Crystal record: Nb3V5 (Cmmm)

The starting structure is a calculated one from the Alexandria database (agm005535017).

How was it computed?
r2SCAN: meta-GGA DFT (our DFT code), gave the structure
HSE06: hybrid DFT (our DFT code), at the r2SCAN geometry
PBEsol: plane-wave DFT (our DFT code), relaxed for itself
PET-OMat-S: machine-learned potential, relaxed for itself

Computing times, on virtual CPUs of a shared Intel Xeon server
Method | k-points | One run
r2SCAN (our DFT code) | 15×15×2 | 89 s on 2 CPUs
r2SCAN (VASP) | 15×15×2 | not given
PBEsol (our DFT code) | 15×15×2 | 1.8 min on 1 CPU
r2SCAN+D3(BJ)-ATM (our DFT code) | 15×15×2 | 76 s on 1 CPU
HSE06 (our DFT code) | 14×14×2 | 72 s on 8 CPUs
PET-OMat-S | n/a | under 1 s on 1 CPU
One run is the wall time to compute the 8-atom cell from scratch, at fixed geometry with those k-points, plus any analysis of its bands, orbitals and charges, which differs between methods.

HSE06 tends to make a metal's bands too wide and its moments too large, so a GGA is often nearer to measurement. The density of states is a broadened average over interpolated bands, and can be 20% or more from the value at the Fermi level itself.

Where are the atoms?
data_Nb3V5
_symmetry_space_group_name_H-M 'Cmmm'
_symmetry_Int_Tables_number 65
_cell_length_a 3.165
_cell_length_b 4.469
_cell_length_c 17.065
_cell_angle_alpha 90
_cell_angle_beta 90
_cell_angle_gamma 90
loop_
_atom_site_label
_atom_site_fract_x
_atom_site_fract_y
_atom_site_fract_z
V1 0 0 0.5
V2 0 0 0.2764
V3 0 0.5 0.3873
Nb1 0 0 0
Nb2 0 0.5 0.1466

What is known of its stability?
At 0 K, PBEsol finds no imaginary vibration at the zone centre. In r2SCAN it is unstable against its elements.

What does the calculation predict?
Formation energy (eV/atom): r2SCAN gives 0.027, PBEsol gives 0.029, PET-OMat-S gives 0.036
Volume per atom (Å³): r2SCAN gives 15.09, PBEsol gives 14.70, PET-OMat-S gives 15.36
Bulk modulus (GPa): PBEsol gives 187, PET-OMat-S gives 170
Density of states at E_F (states/eV per atom): r2SCAN gives 1.34, HSE06 gives 1.04, PBEsol gives 1.37
Highest phonon at Γ (cm⁻¹): PBEsol gives 248, PET-OMat-S gives 247

It has no band gap in r2SCAN, and the states at the Fermi level are mainly V d and Nb d. It has none in HSE06 either.